Relaxed structures: NbP

Biaxial strain was applied to NbP in the (100) plane. Positive strain is tensile. The atoms and the rest of the lattice relaxed, so that the only stress is the imposed one.

NbP (I41md), +0.5% biaxial strain in the (100) plane, relaxed in PBEsol (VASP):
{"group": "Imm2", "cell": {"a": 3.305, "b": 3.335, "c": 11.339}, "sites": [["Nb", "2a", 0, 0, 0.7501], ["Nb", "2b", 0, 0.5, 0.4998], ["P", "2a", 0, 0, 0.1676], ["P", "2b", 0, 0.5, 0.9173]]}

NbP (I41md), +1% biaxial strain in the (100) plane, relaxed in PBEsol (VASP):
{"group": "Imm2", "cell": {"a": 3.29, "b": 3.352, "c": 11.396}, "sites": [["Nb", "2a", 0, 0, 0.4997], ["Nb", "2b", 0, 0.5, 0.7504], ["P", "2a", 0, 0, 0.917], ["P", "2b", 0, 0.5, 0.1676]]}

NbP (I41md), +1.5% biaxial strain in the (100) plane, relaxed in PBEsol (VASP):
{"group": "Imm2", "cell": {"a": 3.275, "b": 3.369, "c": 11.452}, "sites": [["Nb", "2a", 0, 0, 0.7507], ["Nb", "2b", 0, 0.5, 0.4997], ["P", "2a", 0, 0, 0.1677], ["P", "2b", 0, 0.5, 0.9167]]}

NbP (I41md), +1.5% biaxial strain in the (100) plane, other dimensions held, relaxed in PBEsol (VASP):
{"group": "Imm2", "cell": {"a": 3.319, "b": 3.369, "c": 11.452}, "sites": [["Nb", "2a", 0, 0, 0.4997], ["Nb", "2b", 0, 0.5, 0.7503], ["P", "2a", 0, 0, 0.9171], ["P", "2b", 0, 0.5, 0.1676]]}
